Relaxed structures from a DFT study of Nb on Zr's site in ZrO2 (P21/c)

They can include metastable forms and reference structures, such as a clean host or a free molecule. Learned potentials proposed many of the starting structures, and made any amorphous part.

A periodic cell (NbO48Zr23, charge +1), relaxed in DD-RSH-CAM:
72
Lattice="6.0144 -5.2253 -5.2696 6.0144 5.2253 -5.2696 3.4302 0 10.5104" pbc="T T T"
O 8.579 0.924 -7.136
Zr 10.243 -0.245 -6.793
Zr 7.344 -2.827 -6.392
Zr 7.378 2.382 -6.379
O 9.042 -1.726 -6.015
O 10.947 1.284 -5.439
O 6.224 -1.272 -5.135
O 11.372 -1.272 -5.137
O 6.272 4.041 -5.045
O 8.084 -3.61 -4.451
O 8.134 1.7 -4.499
Zr 9.848 -2.387 -4.154
Zr 9.815 2.832 -4.189
Zr 12.088 0.227 -3.755
Zr 6.932 0.221 -3.741
O 8.613 -0.941 -3.412
O 5.437 -3.933 -2.84
O 5.377 1.35 -2.769
O 10.528 1.34 -2.799
O 5.78 -1.357 -2.505
O 10.957 -1.346 -2.514
O 5.825 3.919 -2.501
O 7.656 -4.344 -1.934
O 7.701 0.906 -1.873
O 12.858 0.925 -1.887
O 2.54 0.921 -1.849
Zr 14.54 -0.212 -1.556
Zr 4.237 -0.215 -1.531
Zr 9.397 -0.224 -1.545
Zr 6.495 -2.82 -1.113
Zr 6.508 2.388 -1.113
O 3.042 -1.697 -0.772
O 8.194 -1.714 -0.795
O 8.195 3.53 -0.793
O 10.096 1.273 -0.159
O 4.932 1.276 -0.137
O 5.367 -1.273 0.129
O 10.517 -1.272 0.118
O 7.277 -3.542 0.729
O 12.428 1.691 0.741
O 7.266 1.704 0.757
Zr 8.957 -2.386 1.085
Zr 8.962 2.836 1.092
Zr 6.065 0.228 1.513
Zr 11.221 0.221 1.503
Nb 0.929 0.254 1.52
O 2.5 -0.868 1.816
O 7.75 -0.919 1.846
O 7.762 4.313 1.849
O 12.908 -0.93 1.862
O 9.657 -3.878 2.483
O 4.495 1.339 2.489
O 9.671 1.337 2.472
O 4.866 -1.337 2.745
O 10.087 -1.341 2.752
O 10.082 3.886 2.777
O 6.831 0.915 3.388
Zr 3.372 -0.215 3.737
Zr 8.528 -0.212 3.713
Zr 5.626 -2.834 4.145
Zr 5.647 2.392 4.158
O 7.328 -1.699 4.472
O 7.37 3.524 4.491
O 9.267 -3.969 5.139
O 4.076 1.269 5.111
O 9.242 1.295 5.107
O 4.503 -1.269 5.394
O 6.407 1.71 6.029
Zr 8.085 -2.377 6.334
Zr 8.107 2.843 6.366
Zr 5.206 0.226 6.781
O 6.893 -0.908 7.107

A periodic cell (NbO48Zr23, net moment 1 μB), relaxed in DD-RSH-CAM:
72
Lattice="6.0144 -5.2253 -5.2696 6.0144 5.2253 -5.2696 3.4302 0 10.5104" pbc="T T T"
O 8.561 0.915 -7.131
Zr 10.26 -0.22 -6.804
Zr 7.354 -2.838 -6.375
Zr 7.359 2.394 -6.37
O 9.049 -1.71 -6.039
O 10.952 1.273 -5.412
O 6.224 -1.268 -5.131
O 11.374 -1.273 -5.137
O 6.273 3.963 -5.119
O 8.099 -3.541 -4.494
O 8.133 1.686 -4.504
Zr 9.818 -2.39 -4.171
Zr 9.809 2.841 -4.172
Zr 12.081 0.221 -3.751
Zr 6.926 0.225 -3.746
O 8.618 -0.921 -3.413
O 5.379 -3.893 -2.773
O 10.527 1.34 -2.782
O 5.377 1.352 -2.778
O 5.792 -1.343 -2.501
O 10.95 -1.342 -2.507
O 5.805 3.899 -2.5
O 7.659 -4.338 -1.9
O 2.547 0.913 -1.864
O 7.698 0.911 -1.868
O 12.858 0.92 -1.881
Zr 4.239 -0.22 -1.535
Zr 9.393 -0.224 -1.542
Zr 14.557 -0.215 -1.545
Zr 6.484 -2.831 -1.11
Zr 6.497 2.395 -1.116
O 3.051 -1.708 -0.781
O 8.195 -1.714 -0.794
O 8.191 3.528 -0.783
O 10.093 1.272 -0.155
O 4.937 1.272 -0.147
O 5.368 -1.271 0.131
O 10.515 -1.27 0.122
O 7.273 -3.535 0.747
O 7.264 1.704 0.76
O 12.419 1.701 0.75
Zr 8.959 -2.389 1.086
Zr 8.962 2.842 1.09
Nb 0.921 0.247 1.542
Zr 6.063 0.227 1.512
Zr 11.219 0.224 1.513
O 2.564 -0.934 1.849
O 7.754 -0.915 1.842
O 12.907 -0.917 1.846
O 7.76 4.311 1.852
O 9.663 -3.882 2.477
O 4.499 1.339 2.481
O 9.661 1.343 2.474
O 4.914 -1.339 2.756
O 10.082 -1.338 2.753
O 10.088 3.887 2.751
O 6.833 0.916 3.387
Zr 3.372 -0.226 3.715
Zr 8.53 -0.217 3.719
Zr 5.634 -2.836 4.149
Zr 5.641 2.392 4.154
O 7.332 -1.701 4.472
O 7.346 3.537 4.484
O 9.239 -3.955 5.125
O 4.077 1.271 5.107
O 9.231 1.28 5.104
O 4.504 -1.27 5.387
O 6.41 1.712 6.021
Zr 8.102 -2.393 6.347
Zr 8.122 2.864 6.351
Zr 5.213 0.229 6.77
O 6.901 -0.91 7.099

A periodic cell (NbO48Zr23, charge -1, net moment 2 μB), relaxed in DD-RSH-CAM:
72
Lattice="6.0144 -5.2253 -5.2696 6.0144 5.2253 -5.2696 3.4302 0 10.5104" pbc="T T T"
O 8.533 0.89 -7.112
Zr 10.267 -0.206 -6.81
Zr 7.347 2.401 -6.37
Zr 7.375 -2.859 -6.344
O 9.061 -1.701 -6.061
O 10.956 1.267 -5.389
O 6.226 3.904 -5.195
O 6.23 -1.272 -5.127
O 11.387 -1.266 -5.144
O 8.139 -3.476 -4.511
O 8.118 1.71 -4.492
Zr 9.796 -2.396 -4.188
Zr 9.814 2.849 -4.166
Zr 6.926 0.225 -3.748
Zr 12.072 0.221 -3.745
O 8.636 -0.882 -3.42
O 5.374 1.339 -2.784
O 10.525 1.348 -2.77
O 5.284 -3.864 -2.713
O 5.813 -1.337 -2.502
O 10.949 -1.335 -2.499
O 5.776 3.854 -2.498
O 7.695 -4.293 -1.871
O 2.557 0.9 -1.869
O 7.695 0.913 -1.863
O 12.854 0.918 -1.877
Zr 4.246 -0.23 -1.541
Zr 9.39 -0.219 -1.538
Zr 14.562 -0.219 -1.546
Zr 6.491 -2.845 -1.115
Zr 6.487 2.395 -1.119
O 3.062 -1.727 -0.797
O 8.196 -1.7 -0.785
O 8.19 3.529 -0.788
O 4.947 1.267 -0.153
O 10.088 1.274 -0.152
O 5.373 -1.267 0.129
O 10.515 -1.27 0.129
O 7.273 -3.531 0.762
O 7.269 1.704 0.762
O 12.405 1.708 0.763
Zr 8.965 -2.393 1.091
Zr 8.964 2.845 1.082
Zr 6.068 0.228 1.513
Zr 11.218 0.22 1.521
Nb 0.872 0.209 1.56
O 2.631 -0.921 1.848
O 7.759 -0.916 1.842
O 12.903 -0.91 1.834
O 7.758 4.31 1.85
O 9.672 -3.895 2.475
O 4.516 1.345 2.479
O 9.653 1.346 2.474
O 10.097 3.884 2.727
O 4.945 -1.335 2.761
O 10.079 -1.348 2.756
O 6.841 0.917 3.388
Zr 3.367 -0.215 3.698
Zr 8.535 -0.232 3.725
Zr 5.639 2.391 4.149
Zr 5.637 -2.834 4.155
O 7.33 -1.701 4.476
O 7.315 3.546 4.476
O 9.191 -3.937 5.107
O 4.081 1.276 5.11
O 9.226 1.259 5.102
O 4.506 -1.268 5.381
O 6.41 1.706 6.015
Zr 8.121 2.866 6.339
Zr 8.127 -2.418 6.357
Zr 5.222 0.222 6.766
O 6.914 -0.914 7.093
